Relaxed structures: Re7B3

The amount of S in Re7B3 was varied, by putting it in place of one B atom in cells of 40 and 20 atoms. In each cell the atoms and the lattice relaxed.

S substituting for B in Re7B3 (P63mc), 8.33% S, relaxed in r2SCAN:
40
Lattice="7.5121 -0.0161 0.0175 -3.77 6.5298 0 0.0225 0.013 9.8475" pbc="T T T"
Re 3.751 0.527 0.148
Re 2.332 2.985 0.148
Re 5.081 2.933 0.298
Re -0.043 4.328 0.443
Re 2.366 5.719 1.215
Re -0.078 1.598 1.251
Re -2.425 5.663 1.251
B 5.314 1.177 1.712
S 2.169 1.252 1.66
B 3.676 4.013 1.712
Re -1.35 3.574 2.74
Re 1.402 3.622 2.734
Re 0.068 5.933 2.734
Re 3.82 2.206 2.967
Re 6.144 0.809 3.749
Re 3.773 4.916 3.749
Re 1.384 0.799 3.753
B 0.021 2.497 4.15
B -1.597 5.3 4.15
B 1.637 5.298 4.165
Re 3.771 0.585 5.194
Re 2.392 2.973 5.194
Re 5.138 2.966 5.247
Re 0.004 4.355 5.31
Re 0.011 1.625 6.173
Re -2.357 5.727 6.173
Re 2.388 5.732 6.169
B 2.154 1.243 6.584
B 5.392 1.219 6.614
B 3.751 4.06 6.614
Re 1.378 3.581 7.605
Re 0.02 5.933 7.605
Re -1.348 3.575 7.666
Re 3.778 2.181 7.806
Re 1.386 0.8 8.559
Re 6.162 0.799 8.628
Re 3.773 4.937 8.628
B 0.021 2.491 9.065
B -1.602 5.302 9.065
B 1.614 5.285 9.059

S substituting for B in Re7B3 (P63mc), 8.33% S, relaxed in PBE:
40
Lattice="7.5514 -0.0171 0.0182 -3.7905 6.5654 0 0.0234 0.0135 9.9041" pbc="T T T"
Re 3.771 0.529 0.15
Re 2.343 3.002 0.15
Re 5.1 2.944 0.313
Re -0.049 4.349 0.449
Re 2.375 5.748 1.216
Re -0.085 1.605 1.254
Re -2.444 5.689 1.254
B 5.336 1.175 1.722
S 2.182 1.26 1.67
B 3.686 4.033 1.722
Re -1.351 3.597 2.763
Re 1.41 3.642 2.752
Re 0.068 5.965 2.752
Re 3.847 2.221 2.991
Re 1.39 0.802 3.771
Re 6.177 0.813 3.767
Re 3.793 4.943 3.767
B 0.025 2.511 4.174
B -1.604 5.331 4.174
B 1.645 5.327 4.186
Re 3.791 0.591 5.227
Re 2.407 2.988 5.227
Re 5.163 2.981 5.284
Re 0.004 4.379 5.344
Re 0.011 1.634 6.205
Re -2.37 5.759 6.205
Re 2.402 5.764 6.199
B 2.167 1.251 6.622
B 5.419 1.223 6.652
B 3.769 4.082 6.652
Re 1.385 3.604 7.649
Re 0.023 5.963 7.649
Re -1.351 3.597 7.72
Re 3.801 2.195 7.853
Re 1.395 0.805 8.604
Re 6.197 0.804 8.674
Re 3.795 4.965 8.674
B 0.027 2.504 9.117
B -1.608 5.337 9.117
B 1.621 5.313 9.11

S substituting for B in Re7B3 (P63mc), 16.7% S, relaxed in r2SCAN:
20
Lattice="-0.0168 -0.0097 -4.9495 3.7901 -6.5647 0 -3.746 -6.5392 -0.0259" pbc="T T T"
Re 0.003 -6.041 -4.797
Re -1.44 -3.542 -4.797
Re -0.026 -8.768 -4.555
Re 1.343 -3.601 -4.594
Re 2.405 -7.365 -3.76
Re -0.055 -11.498 -3.707
Re -2.405 -7.428 -3.707
B 1.573 -5.388 -3.261
S -1.573 -5.285 -3.322
B -0.089 -2.508 -3.261
Re 1.435 -9.455 -2.257
Re 0.109 -7.159 -2.257
Re -1.315 -9.512 -2.174
Re 0.096 -4.321 -1.99
Re -2.404 -5.765 -1.293
Re 2.418 -5.736 -1.223
Re 0.031 -1.602 -1.223
B 0.064 -10.602 -0.802
B -1.57 -7.773 -0.802
B 1.655 -7.797 -0.802

S substituting for B in Re7B3 (P63mc), 16.7% S, relaxed in PBE:
20
Lattice="-0.0165 -0.0095 -4.9802 3.8106 -6.6002 0 -3.7638 -6.5732 -0.0255" pbc="T T T"
Re 0.005 -6.075 -4.828
Re -1.448 -3.559 -4.828
Re -0.031 -8.818 -4.574
Re 1.344 -3.624 -4.608
Re 2.417 -7.405 -3.794
Re -0.06 -11.56 -3.734
Re -2.421 -7.473 -3.734
B 1.576 -5.425 -3.28
S -1.577 -5.31 -3.344
B -0.099 -2.523 -3.28
Re 1.447 -9.505 -2.273
Re 0.114 -7.195 -2.273
Re -1.31 -9.557 -2.174
Re 0.107 -4.338 -1.995
Re -2.415 -5.794 -1.305
Re 2.433 -5.765 -1.234
Re 0.034 -1.611 -1.234
B 0.078 -10.659 -0.807
B -1.571 -7.804 -0.807
B 1.664 -7.84 -0.812
